Relaxed structures: YPd5Sb

In YPd5Sb, every Pd atom was replaced by Cu, Zn or Ag. Each began in the structure of YPd5Sb, and the atoms and the lattice relaxed within its symmetry.

YPd5Sb (P4/mmm), relaxed in LDA (VASP):
{"group": "P4/mmm", "cell": {"a": 4.071, "c": 7.246}, "sites": [["Pd", "1c", 0.5, 0.5, 0], ["Pd", "4i", 0, 0.5, 0.2741], ["Sb", "1d", 0.5, 0.5, 0.5], ["Y", "1a", 0, 0, 0]]}

YPd5Sb (P4/mmm), relaxed in r2SCAN (GPAW):
{"group": "P4/mmm", "cell": {"a": 4.161, "c": 7.327}, "sites": [["Pd", "1c", 0.5, 0.5, 0], ["Pd", "4i", 0, 0.5, 0.2763], ["Sb", "1d", 0.5, 0.5, 0.5], ["Y", "1a", 0, 0, 0]]}

YPd5Sb (P4/mmm), relaxed in HSE06 (our DFT code):
{"group": "P4/mmm", "cell": {"a": 4.158, "c": 7.283}, "sites": [["Pd", "1c", 0.5, 0.5, 0], ["Pd", "4i", 0, 0.5, 0.2785], ["Sb", "1d", 0.5, 0.5, 0.5], ["Y", "1a", 0, 0, 0]]}

YCu5Sb (P4/mmm), unstable to distortion according to a learned potential, relaxed in r2SCAN (GPAW) (doubtful: it relaxed to a cell whose proportions differ from the given one's by over 8%):
{"group": "P4/mmm", "cell": {"a": 4.099, "c": 7.24}, "sites": [["Cu", "1c", 0.5, 0.5, 0], ["Cu", "4i", 0, 0.5, 0.2698], ["Sb", "1d", 0.5, 0.5, 0.5], ["Y", "1a", 0, 0, 0]]}

YZn5Sb (P4/mmm), unstable to distortion according to a learned potential, relaxed in r2SCAN (GPAW):
{"group": "P4/mmm", "cell": {"a": 4.122, "c": 8.254}, "sites": [["Sb", "1d", 0.5, 0.5, 0.5], ["Y", "1a", 0, 0, 0], ["Zn", "1c", 0.5, 0.5, 0], ["Zn", "4i", 0, 0.5, 0.268]]}

YZn5Sb (P4/mmm), unstable to distortion according to a learned potential, relaxed in HSE06 (our DFT code):
{"group": "P4/mmm", "cell": {"a": 4.184, "c": 8.304}, "sites": [["Sb", "1d", 0.5, 0.5, 0.5], ["Y", "1a", 0, 0, 0], ["Zn", "1c", 0.5, 0.5, 0], ["Zn", "4i", 0, 0.5, 0.2706]]}

YAg5Sb (P4/mmm), relaxed in LDA (VASP):
{"group": "P4/mmm", "cell": {"a": 4.205, "c": 8.01}, "sites": [["Ag", "1c", 0.5, 0.5, 0], ["Ag", "4i", 0, 0.5, 0.2628], ["Sb", "1d", 0.5, 0.5, 0.5], ["Y", "1a", 0, 0, 0]]}

YAg5Sb (P4/mmm), relaxed in r2SCAN (GPAW):
{"group": "P4/mmm", "cell": {"a": 4.429, "c": 7.792}, "sites": [["Ag", "1c", 0.5, 0.5, 0], ["Ag", "4i", 0, 0.5, 0.2671], ["Sb", "1d", 0.5, 0.5, 0.5], ["Y", "1a", 0, 0, 0]]}

YAg5Sb (P4/mmm), relaxed in HSE06 (our DFT code) (doubtful: it relaxed to a cell whose proportions differ from the given one's by over 8%):
{"group": "P4/mmm", "cell": {"a": 4.568, "c": 7.478}, "sites": [["Ag", "1c", 0.5, 0.5, 0], ["Ag", "4i", 0, 0.5, 0.2722], ["Sb", "1d", 0.5, 0.5, 0.5], ["Y", "1a", 0, 0, 0]]}

YCu5Sb (P4/mmm), held on the lattice of YPd5Sb, relaxed in PBEsol (our DFT code):
{"group": "P4/mmm", "cell": {"a": 4.111, "c": 7.283}, "sites": [["Cu", "1c", 0.5, 0.5, 0], ["Cu", "4i", 0, 0.5, 0.2673], ["Sb", "1d", 0.5, 0.5, 0.5], ["Y", "1a", 0, 0, 0]]}

YCu5Sb (P4/mmm), held on the lattice of YPd5Sb, relaxed in r2SCAN (GPAW):
{"group": "P4/mmm", "cell": {"a": 4.161, "c": 7.327}, "sites": [["Cu", "1c", 0.5, 0.5, 0], ["Cu", "4i", 0, 0.5, 0.2698], ["Sb", "1d", 0.5, 0.5, 0.5], ["Y", "1a", 0, 0, 0]]}

YCu5Sb (P4/mmm), held on the lattice of YPd5Sb, relaxed in HSE06 (our DFT code):
{"group": "P4/mmm", "cell": {"a": 4.159, "c": 7.28}, "sites": [["Cu", "1c", 0.5, 0.5, 0], ["Cu", "4i", 0, 0.5, 0.2748], ["Sb", "1d", 0.5, 0.5, 0.5], ["Y", "1a", 0, 0, 0]]}
